Relaxed structures: HfO2

A uniaxial stress strained HfO2 along [010]. Positive strain is tensile. The atoms and the rest of the lattice relaxed, so that the only stress is the imposed one.

HfO2 (P21/c), +0.8% uniaxial strain along [010], relaxed in PBE:
{"group": "P2_1/c", "cell": {"a": 5.145, "b": 5.253, "c": 5.334, "beta": 99.56}, "sites": [["Hf", "4e", 0.276, 0.0434, 0.2086], ["O", "4e", 0.0688, 0.1674, 0.8451], ["O", "4e", 0.4489, 0.742, 0.9772]]}

HfO2 (P21/c), +1.6% uniaxial strain along [010], relaxed in PBE:
{"group": "P2_1/c", "cell": {"a": 5.129, "b": 5.295, "c": 5.316, "beta": 99.46}, "sites": [["Hf", "4e", 0.2763, 0.0438, 0.2089], ["O", "4e", 0.0705, 0.1636, 0.8419], ["O", "4e", 0.4486, 0.7412, 0.9778]]}

HfO2 (P21/c), +2.4% uniaxial strain along [010], relaxed in PBE:
{"group": "P2_1/c", "cell": {"a": 5.113, "b": 5.337, "c": 5.299, "beta": 99.36}, "sites": [["Hf", "4e", 0.2765, 0.0444, 0.2093], ["O", "4e", 0.0718, 0.1605, 0.8393], ["O", "4e", 0.4484, 0.7405, 0.9781]]}

HfO2 (P21/c), +2.4% uniaxial strain along [010], other dimensions held, relaxed in PBE:
{"group": "P2_1/c", "cell": {"a": 5.161, "b": 5.337, "c": 5.353, "beta": 99.66}, "sites": [["Hf", "4e", 0.2755, 0.0454, 0.2095], ["O", "4e", 0.0679, 0.1674, 0.8459], ["O", "4e", 0.4511, 0.7412, 0.9749]]}
